Relaxed structures: Ba2SrCaS4

A uniaxial stress strained Ba2SrCaS4 along [100]. Positive strain is tensile. Indices refer to the conventional cell of the ordered crystal (P2/m). On the hexagonal axes of the simpler crystal in which Ca and Sr aren't told apart, [100] is of the type <10-10>. The atoms and the rest of the lattice relaxed, so that the only stress is the imposed one.

Ba2SrCaS4 (P2/m), relaxed in sX-LDA (VASP):
{"group": "P2/m", "cell": {"a": 7.397, "b": 4.273, "c": 7.429, "beta": 109.39}, "sites": [["Ba", "1a", 0, 0, 0], ["Ba", "1e", 0.5, 0.5, 0], ["Ca", "1g", 0.5, 0, 0.5], ["S", "2m", 0.2497, 0, 0.7316], ["S", "2n", 0.2628, 0.5, 0.2718], ["Sr", "1f", 0, 0.5, 0.5]]}

Ba2SrCaS4 (P2/m), +0.75% uniaxial strain along [100], relaxed in HSE06 (our DFT code):
{"group": "P2/m", "cell": {"a": 7.527, "b": 4.331, "c": 7.568, "beta": 109.46}, "sites": [["Ba", "1a", 0, 0, 0], ["Ba", "1f", 0, 0.5, 0.5], ["Ca", "1g", 0.5, 0, 0.5], ["S", "2m", 0.2679, 0, 0.7508], ["S", "2n", 0.2713, 0.5, 0.2626], ["Sr", "1e", 0.5, 0.5, 0]]}

Ba2SrCaS4 (P2/m), +0.75% uniaxial strain along [100], relaxed in PBEsol (our DFT code):
{"group": "P2/m", "cell": {"a": 7.438, "b": 4.281, "c": 7.479, "beta": 109.43}, "sites": [["Ba", "1a", 0, 0, 0], ["Ba", "1f", 0, 0.5, 0.5], ["Ca", "1g", 0.5, 0, 0.5], ["S", "2m", 0.2683, 0, 0.7506], ["S", "2n", 0.2719, 0.5, 0.263], ["Sr", "1e", 0.5, 0.5, 0]]}

Ba2SrCaS4 (P2/m), +0.75% uniaxial strain along [100], relaxed in r2SCAN (our DFT code):
{"group": "P2/m", "cell": {"a": 7.542, "b": 4.336, "c": 7.577, "beta": 109.43}, "sites": [["Ba", "1a", 0, 0, 0], ["Ba", "1f", 0, 0.5, 0.5], ["Ca", "1g", 0.5, 0, 0.5], ["S", "2m", 0.2687, 0, 0.7508], ["S", "2n", 0.2723, 0.5, 0.2632], ["Sr", "1e", 0.5, 0.5, 0]]}

Ba2SrCaS4 (P2/m), +0.75% uniaxial strain along [100], relaxed in sX-LDA (VASP):
{"group": "P2/m", "cell": {"a": 7.411, "b": 4.265, "c": 7.453, "beta": 109.44}, "sites": [["Ba", "1a", 0, 0, 0], ["Ba", "1f", 0, 0.5, 0.5], ["Ca", "1g", 0.5, 0, 0.5], ["S", "2m", 0.2683, 0, 0.7507], ["S", "2n", 0.2719, 0.5, 0.263], ["Sr", "1e", 0.5, 0.5, 0]]}

Ba2SrCaS4 (P2/m), +1.5% uniaxial strain along [100], relaxed in HSE06 (our DFT code):
{"group": "P2/m", "cell": {"a": 7.514, "b": 4.324, "c": 7.624, "beta": 109.56}, "sites": [["Ba", "1a", 0, 0, 0], ["Ba", "1f", 0, 0.5, 0.5], ["Ca", "1g", 0.5, 0, 0.5], ["S", "2m", 0.2677, 0, 0.7512], ["S", "2n", 0.2714, 0.5, 0.2629], ["Sr", "1e", 0.5, 0.5, 0]]}

Ba2SrCaS4 (P2/m), +1.5% uniaxial strain along [100], relaxed in PBEsol (our DFT code):
{"group": "P2/m", "cell": {"a": 7.423, "b": 4.274, "c": 7.535, "beta": 109.5}, "sites": [["Ba", "1a", 0, 0, 0], ["Ba", "1f", 0, 0.5, 0.5], ["Ca", "1g", 0.5, 0, 0.5], ["S", "2m", 0.2682, 0, 0.751], ["S", "2n", 0.2719, 0.5, 0.2633], ["Sr", "1e", 0.5, 0.5, 0]]}

Ba2SrCaS4 (P2/m), +1.5% uniaxial strain along [100], relaxed in r2SCAN (our DFT code):
{"group": "P2/m", "cell": {"a": 7.529, "b": 4.329, "c": 7.633, "beta": 109.52}, "sites": [["Ba", "1a", 0, 0, 0], ["Ba", "1f", 0, 0.5, 0.5], ["Ca", "1g", 0.5, 0, 0.5], ["S", "2m", 0.2686, 0, 0.7512], ["S", "2n", 0.2723, 0.5, 0.2635], ["Sr", "1e", 0.5, 0.5, 0]]}

Ba2SrCaS4 (P2/m), +1.5% uniaxial strain along [100], relaxed in sX-LDA (VASP):
{"group": "P2/m", "cell": {"a": 7.398, "b": 4.26, "c": 7.508, "beta": 109.49}, "sites": [["Ba", "1a", 0, 0, 0], ["Ba", "1f", 0, 0.5, 0.5], ["Ca", "1g", 0.5, 0, 0.5], ["S", "2m", 0.2682, 0, 0.751], ["S", "2n", 0.272, 0.5, 0.2632], ["Sr", "1e", 0.5, 0.5, 0]]}

Ba2SrCaS4 (P2/m), +2.25% uniaxial strain along [100], relaxed in HSE06 (our DFT code):
{"group": "P2/m", "cell": {"a": 7.503, "b": 4.317, "c": 7.681, "beta": 109.68}, "sites": [["Ba", "1a", 0, 0, 0], ["Ba", "1f", 0, 0.5, 0.5], ["Ca", "1g", 0.5, 0, 0.5], ["S", "2m", 0.2676, 0, 0.7517], ["S", "2n", 0.2714, 0.5, 0.2633], ["Sr", "1e", 0.5, 0.5, 0]]}

Ba2SrCaS4 (P2/m), +2.25% uniaxial strain along [100], relaxed in PBEsol (our DFT code):
{"group": "P2/m", "cell": {"a": 7.408, "b": 4.267, "c": 7.591, "beta": 109.59}, "sites": [["Ba", "1a", 0, 0, 0], ["Ba", "1f", 0, 0.5, 0.5], ["Ca", "1g", 0.5, 0, 0.5], ["S", "2m", 0.268, 0, 0.7515], ["S", "2n", 0.2719, 0.5, 0.2635], ["Sr", "1e", 0.5, 0.5, 0]]}

Ba2SrCaS4 (P2/m), +2.25% uniaxial strain along [100], relaxed in r2SCAN (our DFT code):
{"group": "P2/m", "cell": {"a": 7.516, "b": 4.323, "c": 7.69, "beta": 109.62}, "sites": [["Ba", "1a", 0, 0, 0], ["Ba", "1f", 0, 0.5, 0.5], ["Ca", "1g", 0.5, 0, 0.5], ["S", "2m", 0.2684, 0, 0.7517], ["S", "2n", 0.2724, 0.5, 0.2638], ["Sr", "1e", 0.5, 0.5, 0]]}

Ba2SrCaS4 (P2/m), +2.25% uniaxial strain along [100], relaxed in sX-LDA (VASP):
{"group": "P2/m", "cell": {"a": 7.38, "b": 4.252, "c": 7.564, "beta": 109.59}, "sites": [["Ba", "1a", 0, 0, 0], ["Ba", "1f", 0, 0.5, 0.5], ["Ca", "1g", 0.5, 0, 0.5], ["S", "2m", 0.268, 0, 0.7514], ["S", "2n", 0.2719, 0.5, 0.2635], ["Sr", "1e", 0.5, 0.5, 0]]}

Ba2SrCaS4 (P2/m), +2.25% uniaxial strain along [100], other dimensions held, relaxed in HSE06 (our DFT code):
{"group": "P2/m", "cell": {"a": 7.559, "b": 4.338, "c": 7.681, "beta": 109.79}, "sites": [["Ba", "1a", 0, 0, 0], ["Ba", "1f", 0, 0.5, 0.5], ["Ca", "1g", 0.5, 0, 0.5], ["S", "2m", 0.2673, 0, 0.7516], ["S", "2n", 0.2712, 0.5, 0.2631], ["Sr", "1e", 0.5, 0.5, 0]]}

Ba2SrCaS4 (P2/m), +2.25% uniaxial strain along [100], other dimensions held, relaxed in PBEsol (our DFT code):
{"group": "P2/m", "cell": {"a": 7.473, "b": 4.288, "c": 7.591, "beta": 109.78}, "sites": [["Ba", "1a", 0, 0, 0], ["Ba", "1f", 0, 0.5, 0.5], ["Ca", "1g", 0.5, 0, 0.5], ["S", "2m", 0.2677, 0, 0.7514], ["S", "2n", 0.2717, 0.5, 0.2634], ["Sr", "1e", 0.5, 0.5, 0]]}

Ba2SrCaS4 (P2/m), +2.25% uniaxial strain along [100], other dimensions held, relaxed in r2SCAN (our DFT code):
{"group": "P2/m", "cell": {"a": 7.576, "b": 4.343, "c": 7.69, "beta": 109.76}, "sites": [["Ba", "1a", 0, 0, 0], ["Ba", "1f", 0, 0.5, 0.5], ["Ca", "1g", 0.5, 0, 0.5], ["S", "2m", 0.2681, 0, 0.7516], ["S", "2n", 0.2721, 0.5, 0.2636], ["Sr", "1e", 0.5, 0.5, 0]]}

Ba2SrCaS4 (P2/m), +2.25% uniaxial strain along [100], other dimensions held, relaxed in sX-LDA (VASP):
{"group": "P2/m", "cell": {"a": 7.448, "b": 4.273, "c": 7.564, "beta": 109.79}, "sites": [["Ba", "1a", 0, 0, 0], ["Ba", "1f", 0, 0.5, 0.5], ["Ca", "1g", 0.5, 0, 0.5], ["S", "2m", 0.2677, 0, 0.7514], ["S", "2n", 0.2717, 0.5, 0.2633], ["Sr", "1e", 0.5, 0.5, 0]]}
